Relaxed structures: InGaAl5Sb7

In InGaAl5Sb7, every Al atom was replaced by B, Sc or Ti. Each began in the structure of InGaAl5Sb7, and the atoms and the lattice relaxed within its symmetry.

InGaAl5Sb7 (R3m), relaxed in r2SCAN:
{"group": "R3m", "cell": {"a": 4.4, "c": 75.522}, "sites": [["Al", "3a", 0, 0, 0.1439], ["Al", "3a", 0, 0, 0.2846], ["Al", "3a", 0, 0, 0.4302], ["Al", "3a", 0, 0, 0.8577], ["Al", "3a", 0, 0, 0.9984], ["Ga", "3a", 0, 0, 0.5711], ["In", "3a", 0, 0, 0.7139], ["Sb", "3a", 0, 0, 0.1085], ["Sb", "3a", 0, 0, 0.2492], ["Sb", "3a", 0, 0, 0.395], ["Sb", "3a", 0, 0, 0.5359], ["Sb", "3a", 0, 0, 0.6765], ["Sb", "3a", 0, 0, 0.8222], ["Sb", "3a", 0, 0, 0.9629]]}

InGaB5Sb7 (R3m), unstable to distortion according to a learned potential, relaxed in PBEsol:
{"group": "R3m", "cell": {"a": 3.707, "c": 75.365}, "sites": [["B", "3a", 0, 0, 0.0122], ["B", "3a", 0, 0, 0.1444], ["B", "3a", 0, 0, 0.5581], ["B", "3a", 0, 0, 0.7189], ["B", "3a", 0, 0, 0.8511], ["Ga", "3a", 0, 0, 0.4332], ["In", "3a", 0, 0, 0.2944], ["Sb", "3a", 0, 0, 0.042], ["Sb", "3a", 0, 0, 0.1747], ["Sb", "3a", 0, 0, 0.3352], ["Sb", "3a", 0, 0, 0.4679], ["Sb", "3a", 0, 0, 0.5881], ["Sb", "3a", 0, 0, 0.7487], ["Sb", "3a", 0, 0, 0.8813]]}

InGaSc5Sb7 (R3m), unstable to distortion according to a learned potential, relaxed in PBEsol:
{"group": "R3m", "cell": {"a": 4.523, "c": 80.191}, "sites": [["Ga", "3a", 0, 0, 0.4287], ["In", "3a", 0, 0, 0.2865], ["Sb", "3a", 0, 0, 0.0365], ["Sb", "3a", 0, 0, 0.1771], ["Sb", "3a", 0, 0, 0.3216], ["Sb", "3a", 0, 0, 0.462], ["Sb", "3a", 0, 0, 0.6069], ["Sb", "3a", 0, 0, 0.7516], ["Sb", "3a", 0, 0, 0.892], ["Sc", "3a", 0, 0, 0.0012], ["Sc", "3a", 0, 0, 0.1418], ["Sc", "3a", 0, 0, 0.5714], ["Sc", "3a", 0, 0, 0.7159], ["Sc", "3a", 0, 0, 0.8568]]}

InGaTi5Sb7 (R3m), spin-polarized, unstable to distortion according to a learned potential, relaxed in PBEsol:
{"group": "R3m", "cell": {"a": 4.588, "c": 56.67}, "sites": [["Ga", "3a", 0, 0, 0.4317], ["In", "3a", 0, 0, 0.2849], ["Sb", "3a", 0, 0, 0.0513], ["Sb", "3a", 0, 0, 0.1907], ["Sb", "3a", 0, 0, 0.3363], ["Sb", "3a", 0, 0, 0.4798], ["Sb", "3a", 0, 0, 0.5988], ["Sb", "3a", 0, 0, 0.7499], ["Sb", "3a", 0, 0, 0.8946], ["Ti", "3a", 0, 0, 0.0056], ["Ti", "3a", 0, 0, 0.1434], ["Ti", "3a", 0, 0, 0.549], ["Ti", "3a", 0, 0, 0.6961], ["Ti", "3a", 0, 0, 0.8378]]}

InGaSc5Sb7 (R3m), held on the lattice of InGaAl5Sb7, relaxed in r2SCAN:
{"group": "R3m", "cell": {"a": 4.402, "c": 75.471}, "sites": [["Ga", "3a", 0, 0, 0.4281], ["In", "3a", 0, 0, 0.2862], ["Sb", "3a", 0, 0, 0.0371], ["Sb", "3a", 0, 0, 0.1776], ["Sb", "3a", 0, 0, 0.322], ["Sb", "3a", 0, 0, 0.4621], ["Sb", "3a", 0, 0, 0.607], ["Sb", "3a", 0, 0, 0.7519], ["Sb", "3a", 0, 0, 0.8924], ["Sc", "3a", 0, 0, 0.0012], ["Sc", "3a", 0, 0, 0.1416], ["Sc", "3a", 0, 0, 0.5709], ["Sc", "3a", 0, 0, 0.7155], ["Sc", "3a", 0, 0, 0.8565]]}

InGaSc5Sb7 (R3m), held on the lattice of InGaAl5Sb7, relaxed in PBEsol:
{"group": "R3m", "cell": {"a": 4.387, "c": 75.144}, "sites": [["Ga", "3a", 0, 0, 0.572], ["In", "3a", 0, 0, 0.7138], ["Sb", "3a", 0, 0, 0.1077], ["Sb", "3a", 0, 0, 0.2482], ["Sb", "3a", 0, 0, 0.3932], ["Sb", "3a", 0, 0, 0.5378], ["Sb", "3a", 0, 0, 0.6779], ["Sb", "3a", 0, 0, 0.8223], ["Sb", "3a", 0, 0, 0.9629], ["Sc", "3a", 0, 0, 0.1435], ["Sc", "3a", 0, 0, 0.2846], ["Sc", "3a", 0, 0, 0.4293], ["Sc", "3a", 0, 0, 0.8582], ["Sc", "3a", 0, 0, 0.9988]]}
